Relaxed structures: LiNaAg2O2

In LiNaAg2O2, one Li atom in 4 was replaced by Co or Pb. All runs used one cell of 24 atoms, in which the atoms and the lattice relaxed.

Co substituting for Li in LiNaAg2O2 (C2/c), 1 in 4, spin-polarized, relaxed in PBE:
{"group": "C2", "cell": {"a": 11.346, "b": 6.045, "c": 11.672, "beta": 116.13}, "sites": [["Ag", "4c", 0.0028, 0.0172, 0.8757], ["Ag", "4c", 0.0047, 0.0078, 0.3779], ["Ag", "4c", 0.2468, 0.2291, 0.6062], ["Ag", "4c", 0.2492, 0.2555, 0.1142], ["Co", "2b", 0, 0.4629, 0.5], ["Li", "2a", 0, 0.4914, 0], ["Li", "4c", 0.0001, 0.5162, 0.7575], ["Na", "4c", 0.232, 0.7453, 0.1328], ["Na", "4c", 0.2395, 0.728, 0.6367], ["O", "4c", 0.0844, 0.6694, 0.424], ["O", "4c", 0.0896, 0.696, 0.9195], ["O", "4c", 0.0985, 0.3275, 0.1648], ["O", "4c", 0.103, 0.3309, 0.6698]]}

Pb substituting for Li in LiNaAg2O2 (C2/c), 1 in 4, relaxed in PBE:
{"group": "C2", "cell": {"a": 11.729, "b": 5.989, "c": 12.084, "beta": 117.81}, "sites": [["Ag", "4c", 0.004, 0.9575, 0.1222], ["Ag", "4c", 0.0091, 0.998, 0.6308], ["Ag", "4c", 0.2332, 0.2304, 0.1588], ["Ag", "4c", 0.2357, 0.77, 0.3488], ["Li", "2b", 0, 0.4819, 0.5], ["Li", "4c", 0.0101, 0.5175, 0.7355], ["Na", "4c", 0.2092, 0.2724, 0.8932], ["Na", "4c", 0.2344, 0.2898, 0.4028], ["O", "4c", 0.0819, 0.304, 0.2011], ["O", "4c", 0.0975, 0.695, 0.4091], ["O", "4c", 0.099, 0.3161, 0.6685], ["O", "4c", 0.1346, 0.6568, 0.9033], ["Pb", "2a", 0, 0.5032, 0]]}
